Relaxed structures: Fe2CoPt3Ni2

One point defect at a time was put into Fe2CoPt3Ni2: Ni vacancy (next to 4 Co, 4 Fe and 4 Pt); Pt vacancy (next to 4 Fe, 4 Ni and 4 Pt); Co-on-Pt antisite (next to 4 Fe, 4 Ni and 4 Pt). The perfect cell has 32 atoms. Its lattice was held, and the atoms relaxed.

A neutral Ni vacancy (next to 4 Co, 4 Fe and 4 Pt) in Fe2CoPt3Ni2 (Pmmm), 32-atom cell, spin-polarized, relaxed in r2SCAN:
{"group": "Fmmm", "cell": {"a": 7.605, "b": 14.473, "c": 15.016}, "sites": [["Co", "16o", 0.2499, 0.1255, 0], ["Fe", "16j", 0.25, 0.25, 0.1177], ["Fe", "16n", 0.2493, 0, 0.1189], ["Ni", "4b", 0, 0, 0.5], ["Ni", "8c", 0, 0.25, 0.25], ["Ni", "8h", 0, 0.2491, 0], ["Ni", "8i", 0, 0, 0.2495], ["Pt", "16k", 0.25, 0.1251, 0.25], ["Pt", "16m", 0, 0.1224, 0.1187], ["Pt", "16m", 0, 0.1247, 0.3795]]}

A neutral Ni vacancy (next to 4 Co, 4 Fe and 4 Pt) in Fe2CoPt3Ni2 (Pmmm), 32-atom cell, spin-polarized, relaxed in PBEsol:
{"group": "Fmmm", "cell": {"a": 7.522, "b": 14.448, "c": 14.793}, "sites": [["Co", "16o", 0.2486, 0.1267, 0.5], ["Fe", "16j", 0.25, 0.25, 0.1187], ["Fe", "16n", 0.2482, 0, 0.1159], ["Ni", "4b", 0, 0, 0.5], ["Ni", "8c", 0, 0.25, 0.25], ["Ni", "8h", 0, 0.2492, 0], ["Ni", "8i", 0, 0, 0.2489], ["Pt", "16k", 0.25, 0.1245, 0.25], ["Pt", "16m", 0, 0.1222, 0.1175], ["Pt", "16m", 0, 0.1249, 0.3794]]}

A neutral Pt vacancy (next to 4 Fe, 4 Ni and 4 Pt) in Fe2CoPt3Ni2 (Pmmm), 32-atom cell, spin-polarized, relaxed in r2SCAN:
{"group": "Fmmm", "cell": {"a": 7.605, "b": 14.473, "c": 15.016}, "sites": [["Co", "8c", 0, 0.25, 0.25], ["Co", "8i", 0, 0, 0.2498], ["Fe", "16m", 0, 0.1221, 0.1293], ["Fe", "16m", 0, 0.1253, 0.3692], ["Ni", "16k", 0.25, 0.1247, 0.25], ["Ni", "16o", 0.2493, 0.1242, 0.5], ["Pt", "4b", 0, 0, 0.5], ["Pt", "8h", 0, 0.245, 0], ["Pt", "16j", 0.25, 0.25, 0.1293], ["Pt", "16n", 0.2467, 0, 0.1269]]}

A neutral Pt vacancy (next to 4 Fe, 4 Ni and 4 Pt) in Fe2CoPt3Ni2 (Pmmm), 32-atom cell, spin-polarized, relaxed in PBEsol:
{"group": "Fmmm", "cell": {"a": 7.522, "b": 14.448, "c": 14.793}, "sites": [["Co", "8c", 0, 0.25, 0.25], ["Co", "8i", 0, 0, 0.2505], ["Fe", "16m", 0, 0.123, 0.1294], ["Fe", "16m", 0, 0.1248, 0.3685], ["Ni", "16k", 0.25, 0.1242, 0.25], ["Ni", "16o", 0.2491, 0.1243, 0], ["Pt", "4b", 0, 0, 0.5], ["Pt", "8h", 0, 0.2473, 0], ["Pt", "16j", 0.25, 0.25, 0.1298], ["Pt", "16n", 0.2444, 0, 0.1268]]}

A neutral Co-on-Pt antisite (next to 4 Fe, 4 Ni and 4 Pt) in Fe2CoPt3Ni2 (Pmmm), 32-atom cell, spin-polarized, relaxed in r2SCAN:
{"group": "Fmmm", "cell": {"a": 7.605, "b": 14.473, "c": 15.016}, "sites": [["Co", "4a", 0, 0, 0], ["Co", "8c", 0, 0.25, 0.25], ["Co", "8i", 0, 0, 0.2497], ["Fe", "16m", 0, 0.1236, 0.1286], ["Fe", "16m", 0, 0.1245, 0.368], ["Ni", "16k", 0.25, 0.1242, 0.25], ["Ni", "16o", 0.2458, 0.1242, 0], ["Pt", "4b", 0, 0, 0.5], ["Pt", "8h", 0, 0.2498, 0], ["Pt", "16j", 0.25, 0.25, 0.1292], ["Pt", "16n", 0.2459, 0, 0.127]]}

A neutral Co-on-Pt antisite (next to 4 Fe, 4 Ni and 4 Pt) in Fe2CoPt3Ni2 (Pmmm), 32-atom cell, spin-polarized, relaxed in PBEsol:
{"group": "Fmmm", "cell": {"a": 7.522, "b": 14.448, "c": 14.793}, "sites": [["Co", "4a", 0, 0, 0], ["Co", "8c", 0, 0.25, 0.25], ["Co", "8i", 0, 0, 0.2505], ["Fe", "16m", 0, 0.1237, 0.1284], ["Fe", "16m", 0, 0.124, 0.3676], ["Ni", "16k", 0.25, 0.124, 0.25], ["Ni", "16o", 0.2448, 0.1241, 0], ["Pt", "4b", 0, 0, 0.5], ["Pt", "8h", 0, 0.2491, 0.5], ["Pt", "16j", 0.25, 0.25, 0.1299], ["Pt", "16n", 0.2443, 0, 0.1273]]}
